Relaxed structures: Ca2Ru2O7

In Ca2Ru2O7, one Ru atom in 8 was replaced by As, Pd or Ta. All runs used one cell of 44 atoms, in which the atoms and the lattice relaxed.

As substituting for Ru in Ca2Ru2O7 (I41/amd), 1 in 8, relaxed in r2SCAN:
{"group": "P2/m", "cell": {"a": 7.168, "b": 7.164, "c": 10.133, "beta": 90.02}, "sites": [["As", "1c", 0, 0, 0.5], ["Ca", "1a", 0, 0, 0], ["Ca", "1d", 0.5, 0, 0], ["Ca", "1f", 0, 0.5, 0.5], ["Ca", "1h", 0.5, 0.5, 0.5], ["Ca", "4o", 0.239, 0.2444, 0.745], ["O", "2m", 0.2401, 0, 0.5725], ["O", "2m", 0.2453, 0, 0.1861], ["O", "2m", 0.2511, 0, 0.8774], ["O", "2n", 0.2493, 0.5, 0.9361], ["O", "2n", 0.2498, 0.5, 0.3185], ["O", "2n", 0.254, 0.5, 0.6268], ["O", "4o", 0.0488, 0.1898, 0.381], ["O", "4o", 0.0554, 0.3051, 0.1275], ["O", "4o", 0.4353, 0.1906, 0.3796], ["O", "4o", 0.4428, 0.3062, 0.1257], ["Ru", "1b", 0, 0.5, 0], ["Ru", "1e", 0.5, 0.5, 0], ["Ru", "1g", 0.5, 0, 0.5], ["Ru", "4o", 0.2525, 0.2501, 0.2491]]}

As substituting for Ru in Ca2Ru2O7 (I41/amd), 1 in 8, relaxed in PBEsol:
{"group": "P2/m", "cell": {"a": 7.149, "b": 7.145, "c": 10.103, "beta": 90.0}, "sites": [["As", "1c", 0, 0, 0.5], ["Ca", "1a", 0, 0, 0], ["Ca", "1d", 0.5, 0, 0], ["Ca", "1f", 0, 0.5, 0.5], ["Ca", "1h", 0.5, 0.5, 0.5], ["Ca", "4o", 0.2385, 0.2447, 0.7453], ["O", "2m", 0.2413, 0, 0.5742], ["O", "2m", 0.2447, 0, 0.1858], ["O", "2m", 0.2511, 0, 0.8774], ["O", "2n", 0.2494, 0.5, 0.9358], ["O", "2n", 0.2501, 0.5, 0.318], ["O", "2n", 0.2542, 0.5, 0.6267], ["O", "4o", 0.0479, 0.1921, 0.3803], ["O", "4o", 0.0549, 0.305, 0.1274], ["O", "4o", 0.4341, 0.1908, 0.3799], ["O", "4o", 0.4428, 0.306, 0.1253], ["Ru", "1b", 0, 0.5, 0], ["Ru", "1e", 0.5, 0.5, 0], ["Ru", "1g", 0.5, 0, 0.5], ["Ru", "4o", 0.2522, 0.2502, 0.2491]]}

As substituting for Ru in Ca2Ru2O7 (I41/amd), 1 in 8, relaxed in HSE06 (doubtful: the cells may differ in a second way, such as a distortion that only some of them made, so their differences needn't come from the stated change):
{"group": "P2/m", "cell": {"a": 7.121, "b": 7.163, "c": 10.097, "beta": 90.17}, "sites": [["As", "1g", 0.5, 0, 0.5], ["Ca", "1a", 0, 0, 0], ["Ca", "1d", 0.5, 0, 0], ["Ca", "1f", 0, 0.5, 0.5], ["Ca", "1h", 0.5, 0.5, 0.5], ["Ca", "4o", 0.2633, 0.2392, 0.7419], ["O", "2m", 0.2469, 0, 0.8767], ["O", "2m", 0.2574, 0, 0.1814], ["O", "2m", 0.2633, 0, 0.573], ["O", "2n", 0.2456, 0.5, 0.6304], ["O", "2n", 0.2516, 0.5, 0.3226], ["O", "2n", 0.253, 0.5, 0.9536], ["O", "4o", 0.0537, 0.3053, 0.1309], ["O", "4o", 0.0652, 0.1861, 0.3799], ["O", "4o", 0.4469, 0.1885, 0.3802], ["O", "4o", 0.4485, 0.3018, 0.1302], ["Ru", "1b", 0, 0.5, 0], ["Ru", "1c", 0, 0, 0.5], ["Ru", "1e", 0.5, 0.5, 0], ["Ru", "4o", 0.2467, 0.2502, 0.2473]]}

Pd substituting for Ru in Ca2Ru2O7 (I41/amd), 1 in 8, relaxed in r2SCAN:
{"group": "P2/m", "cell": {"a": 7.177, "b": 7.203, "c": 10.172, "beta": 90.51}, "sites": [["Ca", "1a", 0, 0, 0], ["Ca", "1d", 0.5, 0, 0], ["Ca", "1f", 0, 0.5, 0.5], ["Ca", "1h", 0.5, 0.5, 0.5], ["Ca", "4o", 0.2546, 0.2488, 0.749], ["O", "2m", 0.2432, 0, 0.5772], ["O", "2m", 0.2473, 0, 0.8774], ["O", "2m", 0.2559, 0, 0.1896], ["O", "2n", 0.2472, 0.5, 0.6269], ["O", "2n", 0.248, 0.5, 0.3204], ["O", "2n", 0.2499, 0.5, 0.931], ["O", "4o", 0.0619, 0.3091, 0.1248], ["O", "4o", 0.0664, 0.1931, 0.3794], ["O", "4o", 0.4429, 0.3075, 0.1243], ["O", "4o", 0.4517, 0.2067, 0.371], ["Pd", "1g", 0.5, 0, 0.5], ["Ru", "1b", 0, 0.5, 0], ["Ru", "1c", 0, 0, 0.5], ["Ru", "1e", 0.5, 0.5, 0], ["Ru", "4o", 0.2514, 0.2493, 0.2515]]}

Pd substituting for Ru in Ca2Ru2O7 (I41/amd), 1 in 8, relaxed in PBEsol:
{"group": "P2/m", "cell": {"a": 7.152, "b": 7.179, "c": 10.137, "beta": 90.52}, "sites": [["Ca", "1a", 0, 0, 0], ["Ca", "1d", 0.5, 0, 0], ["Ca", "1f", 0, 0.5, 0.5], ["Ca", "1h", 0.5, 0.5, 0.5], ["Ca", "4o", 0.2556, 0.2485, 0.7487], ["O", "2m", 0.2438, 0, 0.5781], ["O", "2m", 0.2473, 0, 0.8774], ["O", "2m", 0.2569, 0, 0.1894], ["O", "2n", 0.2471, 0.5, 0.627], ["O", "2n", 0.2487, 0.5, 0.3205], ["O", "2n", 0.2498, 0.5, 0.9311], ["O", "4o", 0.0617, 0.309, 0.1247], ["O", "4o", 0.0671, 0.193, 0.3796], ["O", "4o", 0.4435, 0.3071, 0.1244], ["O", "4o", 0.4526, 0.2071, 0.3714], ["Pd", "1g", 0.5, 0, 0.5], ["Ru", "1b", 0, 0.5, 0], ["Ru", "1c", 0, 0, 0.5], ["Ru", "1e", 0.5, 0.5, 0], ["Ru", "4o", 0.2518, 0.2494, 0.2515]]}

Pd substituting for Ru in Ca2Ru2O7 (I41/amd), 1 in 8, relaxed in HSE06 (doubtful: the cells may differ in a second way, such as a distortion that only some of them made, so their differences needn't come from the stated change):
{"group": "P2/m", "cell": {"a": 7.157, "b": 7.18, "c": 10.13, "beta": 91.13}, "sites": [["Ca", "1a", 0, 0, 0], ["Ca", "1d", 0.5, 0, 0], ["Ca", "1f", 0, 0.5, 0.5], ["Ca", "1h", 0.5, 0.5, 0.5], ["Ca", "4o", 0.2621, 0.2508, 0.7495], ["O", "2m", 0.2433, 0, 0.8764], ["O", "2m", 0.2433, 0, 0.5748], ["O", "2m", 0.2484, 0, 0.1882], ["O", "2n", 0.2443, 0.5, 0.3215], ["O", "2n", 0.2497, 0.5, 0.626], ["O", "2n", 0.2538, 0.5, 0.9263], ["O", "4o", 0.0643, 0.1933, 0.3787], ["O", "4o", 0.0732, 0.3132, 0.1219], ["O", "4o", 0.4461, 0.2053, 0.3699], ["O", "4o", 0.4476, 0.307, 0.1248], ["Pd", "1g", 0.5, 0, 0.5], ["Ru", "1b", 0, 0.5, 0], ["Ru", "1c", 0, 0, 0.5], ["Ru", "1e", 0.5, 0.5, 0], ["Ru", "4o", 0.2461, 0.2488, 0.2527]]}

Ta substituting for Ru in Ca2Ru2O7 (I41/amd), 1 in 8, relaxed in r2SCAN:
{"group": "P2/m", "cell": {"a": 7.251, "b": 7.167, "c": 10.215, "beta": 90.88}, "sites": [["Ca", "1a", 0, 0, 0], ["Ca", "1d", 0.5, 0, 0], ["Ca", "1f", 0, 0.5, 0.5], ["Ca", "1h", 0.5, 0.5, 0.5], ["Ca", "4o", 0.2375, 0.2482, 0.749], ["O", "2m", 0.246, 0, 0.1888], ["O", "2m", 0.2486, 0, 0.8792], ["O", "2m", 0.2525, 0, 0.5773], ["O", "2n", 0.2478, 0.5, 0.9347], ["O", "2n", 0.2559, 0.5, 0.626], ["O", "2n", 0.2567, 0.5, 0.3164], ["O", "4o", 0.0552, 0.2006, 0.3735], ["O", "4o", 0.0604, 0.3052, 0.1241], ["O", "4o", 0.4317, 0.1905, 0.3808], ["O", "4o", 0.445, 0.3066, 0.1245], ["Ru", "1b", 0, 0.5, 0], ["Ru", "1e", 0.5, 0.5, 0], ["Ru", "1g", 0.5, 0, 0.5], ["Ru", "4o", 0.2561, 0.2517, 0.2459], ["Ta", "1c", 0, 0, 0.5]]}

Ta substituting for Ru in Ca2Ru2O7 (I41/amd), 1 in 8, relaxed in PBEsol:
{"group": "P2/m", "cell": {"a": 7.228, "b": 7.143, "c": 10.18, "beta": 90.91}, "sites": [["Ca", "1a", 0, 0, 0], ["Ca", "1d", 0.5, 0, 0], ["Ca", "1f", 0, 0.5, 0.5], ["Ca", "1h", 0.5, 0.5, 0.5], ["Ca", "4o", 0.2362, 0.248, 0.7488], ["O", "2m", 0.2456, 0, 0.1887], ["O", "2m", 0.2484, 0, 0.8792], ["O", "2m", 0.2529, 0, 0.5783], ["O", "2n", 0.2478, 0.5, 0.9348], ["O", "2n", 0.2558, 0.5, 0.626], ["O", "2n", 0.2574, 0.5, 0.3162], ["O", "4o", 0.055, 0.2013, 0.3734], ["O", "4o", 0.06, 0.305, 0.1241], ["O", "4o", 0.4309, 0.1908, 0.3812], ["O", "4o", 0.4453, 0.3062, 0.1243], ["Ru", "1b", 0, 0.5, 0], ["Ru", "1e", 0.5, 0.5, 0], ["Ru", "1g", 0.5, 0, 0.5], ["Ru", "4o", 0.2561, 0.2518, 0.2459], ["Ta", "1c", 0, 0, 0.5]]}

Ta substituting for Ru in Ca2Ru2O7 (I41/amd), 1 in 8, relaxed in HSE06 (doubtful: the cells may differ in a second way, such as a distortion that only some of them made, so their differences needn't come from the stated change):
{"group": "P2/m", "cell": {"a": 7.252, "b": 7.119, "c": 10.19, "beta": 90.76}, "sites": [["Ca", "1a", 0, 0, 0], ["Ca", "1d", 0.5, 0, 0], ["Ca", "1f", 0, 0.5, 0.5], ["Ca", "1h", 0.5, 0.5, 0.5], ["Ca", "4o", 0.2305, 0.2499, 0.7496], ["O", "2m", 0.2495, 0, 0.1949], ["O", "2m", 0.2508, 0, 0.8801], ["O", "2m", 0.2526, 0, 0.5765], ["O", "2n", 0.2447, 0.5, 0.929], ["O", "2n", 0.2558, 0.5, 0.6247], ["O", "2n", 0.2582, 0.5, 0.3127], ["O", "4o", 0.0573, 0.2011, 0.373], ["O", "4o", 0.0594, 0.3038, 0.1227], ["O", "4o", 0.4305, 0.19, 0.382], ["O", "4o", 0.4379, 0.3101, 0.1209], ["Ru", "1b", 0, 0.5, 0], ["Ru", "1e", 0.5, 0.5, 0], ["Ru", "1g", 0.5, 0, 0.5], ["Ru", "4o", 0.2593, 0.2509, 0.2465], ["Ta", "1c", 0, 0, 0.5]]}
